Relaxed structures: CaCuSb

In CaCuSb, one Sb atom in 8 was replaced by Se, Sn or Te. All runs used one cell of 24 atoms, in which the atoms and the lattice relaxed.

CaCuSb (P63/mmc), relaxed in PBEsol (VASP):
{"group": "P6_3/mmc", "cell": {"a": 4.409, "c": 8.052}, "sites": [["Ca", "2a", 0, 0, 0], ["Cu", "2d", "1/3", "2/3", 0.75], ["Sb", "2c", "1/3", "2/3", 0.25]]}

Se substituting for Sb in CaCuSb (P63/mmc), 1 in 8, relaxed in PBEsol (VASP):
{"group": "P-6m2", "cell": {"a": 8.783, "c": 7.991}, "sites": [["Ca", "2h", "1/3", "2/3", 0.2521], ["Ca", "6n", 0.3328, 0.1664, 0.2499], ["Cu", "1b", 0, 0, 0.5], ["Cu", "1e", "2/3", "1/3", 0], ["Cu", "3j", 0.1643, 0.3286, 0], ["Cu", "3k", 0.5002, 0.0003, 0.5], ["Sb", "1f", "2/3", "1/3", 0.5], ["Sb", "3j", 0.5002, 0.0003, 0], ["Sb", "3k", 0.1658, 0.3317, 0.5], ["Se", "1a", 0, 0, 0]]}

Sn substituting for Sb in CaCuSb (P63/mmc), 1 in 8, relaxed in PBEsol (VASP):
{"group": "P3m1", "cell": {"a": 8.814, "c": 8.006}, "sites": [["Ca", "1a", 0, 0, 0.0016], ["Ca", "1a", 0, 0, 0.4958], ["Ca", "3d", 0.0183, 0.5091, 0.4979], ["Ca", "3d", 0.5074, 0.0147, 0.9954], ["Cu", "1b", "1/3", "2/3", 0.7775], ["Cu", "1c", "2/3", "1/3", 0.3442], ["Cu", "3d", 0.1657, 0.3314, 0.2531], ["Cu", "3d", 0.3361, 0.168, 0.7557], ["Sb", "1b", "1/3", "2/3", 0.2268], ["Sb", "3d", 0.166, 0.3321, 0.7485], ["Sb", "3d", 0.3381, 0.169, 0.246], ["Sn", "1c", "2/3", "1/3", 0.7079]]}

Te substituting for Sb in CaCuSb (P63/mmc), 1 in 8, relaxed in PBEsol (VASP):
{"group": "P-6m2", "cell": {"a": 8.832, "c": 8.02}, "sites": [["Ca", "2h", "1/3", "2/3", 0.2523], ["Ca", "6n", 0.3291, 0.1646, 0.2532], ["Cu", "1a", 0, 0, 0], ["Cu", "1f", "2/3", "1/3", 0.5], ["Cu", "3j", 0.0059, 0.503, 0], ["Cu", "3k", 0.1669, 0.3338, 0.5], ["Sb", "1b", 0, 0, 0.5], ["Sb", "3j", 0.1658, 0.3315, 0], ["Sb", "3k", 0.5008, 0.0016, 0.5], ["Te", "1e", "2/3", "1/3", 0]]}
